Crystal record: NiIr2Cu3 (Pmmm)

NiIr2Cu3 was derived from CoPt2Cu3 (Pmmm; itself made from Cu by substitution) by replacing Co by Ni, then replacing Pt by Ir.

Method
Structure relaxed by PBEsol in the program VASP. Relaxed separately: the hybrid HSE06 (our DFT code), the machine-learned potential SevenNet-l3i5 and r2SCAN (our DFT code).

Computing times, on virtual CPUs of a shared AMD EPYC server
Method | k-points | One run
PBEsol (VASP) | 15×11×5 | not given
rMS-RPBEl (VASP) | 15×11×5 | not given
r2SCAN (our DFT code) | 15×11×5 | 34 s on 1 CPU
HSE06 (our DFT code) | 12×9×4 | 40 s on 6 CPUs
HSEsol (our DFT code) | 12×9×4 | 54 s on 4 CPUs
SevenNet-l3i5 | n/a | under 1 s on 1 CPU
PBEsol+DMFT (w2dynamics) | 16×12×6 | not given
One run is the wall time to compute the 6-atom cell from scratch, at fixed geometry with those k-points, plus any analysis of its bands, orbitals and charges, which differs between methods. DMFT's k-points and times are for primitive cells, which can have fewer atoms, and one run covers its bands and all the iterations of its loop.

The properties listed below are for a state with no moment on Ni. HSE06 tends to make a metal's bands too wide and its moments too large, so a GGA is often nearer to measurement. The density of states is a broadened average over interpolated bands, and can be 20% or more from the value at the Fermi level itself.

Structure
The crystal is orthorhombic (Pmmm). Its primitive cell in fractional coordinates:
a, b, c = 2.587, 3.609, 7.87 Å; α, β, γ = 90°, 90°, 90°
Ni 0.5 0.5 0.5
Cu 0 0 0
Cu 0.5 0.5 0.1614
Cu 0.5 0.5 0.8386
Ir 0 0 0.3329
Ir 0 0 0.6671

Properties
Property | Method and value
Formation energy (eV/atom) | PBEsol gives 0.115, HSE06 gives 0.167, SevenNet-l3i5 gives 0.096, r2SCAN gives 0.112
Volume per atom (Å³) | PBEsol gives 12.25, HSE06 gives 12.49, SevenNet-l3i5 gives 12.87, r2SCAN gives 12.35
Bulk modulus (GPa) | HSE06 gives 206, SevenNet-l3i5 gives 185, r2SCAN gives 229
Density of states at E_F (states/eV per atom) | PBEsol gives 0.98, HSE06 gives 0.48, r2SCAN gives 0.89
Shear modulus (GPa) | HSE06 gives 71, SevenNet-l3i5 gives 65, r2SCAN gives 81
Debye temperature from elasticity (K) | HSE06 gives 324, SevenNet-l3i5 gives 311, r2SCAN gives 345

It has no band gap in PBEsol, and the states at the Fermi level are mainly Ir d and Ni d. It has none in HSE06 or HSEsol either. Dynamical mean-field theory (PBEsol+DMFT in w2dynamics; U = 8.5 eV and J = 0.93 eV on Ni d) describes the paramagnet at 600 K. Such results depend on U and J. The paramagnet is a Fermi liquid. It has a mass enhancement of 1.1 and no large unscreened d moment.

Stability
At 0 K, PBEsol in our DFT code finds no imaginary vibration at the zone centre. In PBEsol it is unstable against its elements.